Relaxed structures: Zr3Ti3Au2

One point defect at a time was put into Zr3Ti3Au2: Au vacancy (site 1 of 2); Zr-on-Au antisite (site 1 of 2). The perfect cell has 32 atoms. Its lattice was held, and the atoms relaxed.

A neutral Au vacancy (site 1 of 2) in Zr3Ti3Au2 (Pmm2), 32-atom cell, relaxed in r2SCAN:
{"group": "Imm2", "cell": {"a": 10.611, "b": 10.677, "c": 10.583}, "sites": [["Au", "2a", 0, 0, 0.3735], ["Au", "2b", 0, 0.5, 0.3702], ["Au", "2b", 0, 0.5, 0.8717], ["Au", "8e", 0.2495, 0.2485, 0.1211], ["Ti", "4c", 0.1242, 0, 0.1333], ["Ti", "4c", 0.1246, 0.5, 0.1229], ["Ti", "4c", 0.1249, 0, 0.617], ["Ti", "4c", 0.1259, 0.5, 0.6233], ["Ti", "4d", 0, 0.2512, 0.2468], ["Ti", "4d", 0, 0.2621, 0.7437], ["Zr", "4d", 0, 0.251, 0.0026], ["Zr", "4d", 0, 0.2526, 0.5004], ["Zr", "8e", 0.2463, 0.1238, 0.8663], ["Zr", "8e", 0.2499, 0.1254, 0.3696]]}

A neutral Au vacancy (site 1 of 2) in Zr3Ti3Au2 (Pmm2), 32-atom cell, relaxed in PBEsol:
{"group": "Imm2", "cell": {"a": 10.498, "b": 10.582, "c": 10.483}, "sites": [["Au", "2a", 0, 0, 0.3729], ["Au", "2b", 0, 0.5, 0.3701], ["Au", "2b", 0, 0.5, 0.8714], ["Au", "8e", 0.2497, 0.2488, 0.1216], ["Ti", "4c", 0.1241, 0, 0.1319], ["Ti", "4c", 0.1244, 0, 0.6179], ["Ti", "4c", 0.1247, 0.5, 0.1229], ["Ti", "4c", 0.1258, 0.5, 0.6231], ["Ti", "4d", 0, 0.2514, 0.2467], ["Ti", "4d", 0, 0.2612, 0.7435], ["Zr", "4d", 0, 0.2511, 0.0018], ["Zr", "4d", 0, 0.2526, 0.4996], ["Zr", "8e", 0.2454, 0.1236, 0.8671], ["Zr", "8e", 0.2496, 0.1252, 0.3698]]}

A neutral Zr-on-Au antisite (site 1 of 2) in Zr3Ti3Au2 (Pmm2), 32-atom cell, relaxed in r2SCAN:
{"group": "Imm2", "cell": {"a": 10.611, "b": 10.677, "c": 10.583}, "sites": [["Au", "2a", 0, 0, 0.3713], ["Au", "2b", 0, 0.5, 0.3722], ["Au", "2b", 0, 0.5, 0.871], ["Au", "8e", 0.2499, 0.2505, 0.6214], ["Ti", "4c", 0.1195, 0.5, 0.1233], ["Ti", "4c", 0.1206, 0.5, 0.6233], ["Ti", "4c", 0.1277, 0, 0.124], ["Ti", "4c", 0.1323, 0, 0.6219], ["Ti", "4d", 0, 0.2506, 0.2491], ["Ti", "4d", 0, 0.254, 0.7437], ["Zr", "2a", 0, 0, 0.8662], ["Zr", "4d", 0, 0.2487, 0.5013], ["Zr", "4d", 0, 0.2491, 0.0067], ["Zr", "8e", 0.2482, 0.3717, 0.3677], ["Zr", "8e", 0.2499, 0.3765, 0.8677]]}

A neutral Zr-on-Au antisite (site 1 of 2) in Zr3Ti3Au2 (Pmm2), 32-atom cell, relaxed in PBEsol:
{"group": "Imm2", "cell": {"a": 10.498, "b": 10.582, "c": 10.483}, "sites": [["Au", "2a", 0, 0, 0.371], ["Au", "2b", 0, 0.5, 0.3715], ["Au", "2b", 0, 0.5, 0.8707], ["Au", "8e", 0.2499, 0.2504, 0.6218], ["Ti", "4c", 0.1205, 0.5, 0.123], ["Ti", "4c", 0.1216, 0.5, 0.6234], ["Ti", "4c", 0.1272, 0, 0.1241], ["Ti", "4c", 0.131, 0, 0.6215], ["Ti", "4d", 0, 0.251, 0.2485], ["Ti", "4d", 0, 0.2539, 0.7437], ["Zr", "2a", 0, 0, 0.8662], ["Zr", "4d", 0, 0.2494, 0.5007], ["Zr", "4d", 0, 0.2498, 0.0054], ["Zr", "8e", 0.2485, 0.3723, 0.3684], ["Zr", "8e", 0.2498, 0.1237, 0.3683]]}
